Relaxed structures: HfTaNbC3

In HfTaNbC3, one Hf atom in 4 was replaced by Na, Ti or Lu. All runs used one cell of 24 atoms, in which the atoms and the lattice relaxed.

HfTaNbC3 (P3m1), relaxed in PBE (VASP):
{"group": "P3m1", "cell": {"a": 3.207, "c": 7.84}, "sites": [["C", "1a", 0, 0, 0.5054], ["C", "1b", "1/3", "2/3", 0.159], ["C", "1c", "2/3", "1/3", 0.8353], ["Hf", "1c", "2/3", "1/3", 0.3345], ["Nb", "1b", "1/3", "2/3", 0.672], ["Ta", "1a", 0, 0, 0.9937]]}

Na substituting for Hf in HfTaNbC3 (P3m1), 1 in 4, relaxed in PBE (VASP):
{"group": "P3m1", "cell": {"a": 6.403, "c": 7.889}, "sites": [["C", "1a", 0, 0, 0.1652], ["C", "1b", "1/3", "2/3", 0.8399], ["C", "1c", "2/3", "1/3", 0.496], ["C", "3d", 0.0005, 0.5002, 0.1653], ["C", "3d", 0.1712, 0.3424, 0.4862], ["C", "3d", 0.3418, 0.1709, 0.8491], ["Hf", "3d", 0.5, 0.0001, 0.6655], ["Na", "1a", 0, 0, 0.6667], ["Nb", "1b", "1/3", "2/3", 0.3227], ["Nb", "3d", 0.329, 0.1645, 0.3329], ["Ta", "1c", "2/3", "1/3", 0.0104], ["Ta", "3d", 0.1645, 0.329, 0.0007]]}

Ti substituting for Hf in HfTaNbC3 (P3m1), 1 in 4, relaxed in PBE (VASP):
{"group": "P3m1", "cell": {"a": 6.38, "c": 7.811}, "sites": [["C", "1a", 0, 0, 0.1648], ["C", "1b", "1/3", "2/3", 0.8406], ["C", "1c", "2/3", "1/3", 0.4947], ["C", "3d", 0.1635, 0.327, 0.4977], ["C", "3d", 0.3281, 0.1641, 0.8382], ["C", "3d", 0.5, 0.0001, 0.1648], ["Hf", "3d", 0.5001, 0.0001, 0.6658], ["Nb", "1b", "1/3", "2/3", 0.3292], ["Nb", "3d", 0.3308, 0.1654, 0.3303], ["Ta", "1c", "2/3", "1/3", 0.0055], ["Ta", "3d", 0.1655, 0.3311, 0.0039], ["Ti", "1a", 0, 0, 0.6636]]}

Lu substituting for Hf in HfTaNbC3 (P3m1), 1 in 4, relaxed in PBE (VASP):
{"group": "P3m1", "cell": {"a": 6.425, "c": 7.887}, "sites": [["C", "1a", 0, 0, 0.1649], ["C", "1b", "1/3", "2/3", 0.8411], ["C", "1c", "2/3", "1/3", 0.4946], ["C", "3d", 0.0002, 0.5001, 0.1649], ["C", "3d", 0.1698, 0.3395, 0.4902], ["C", "3d", 0.339, 0.1695, 0.8452], ["Hf", "3d", 0.0001, 0.5, 0.6654], ["Lu", "1a", 0, 0, 0.6662], ["Nb", "1b", "1/3", "2/3", 0.3258], ["Nb", "3d", 0.3333, 0.1666, 0.3282], ["Ta", "1c", "2/3", "1/3", 0.0081], ["Ta", "3d", 0.1666, 0.3331, 0.0058]]}
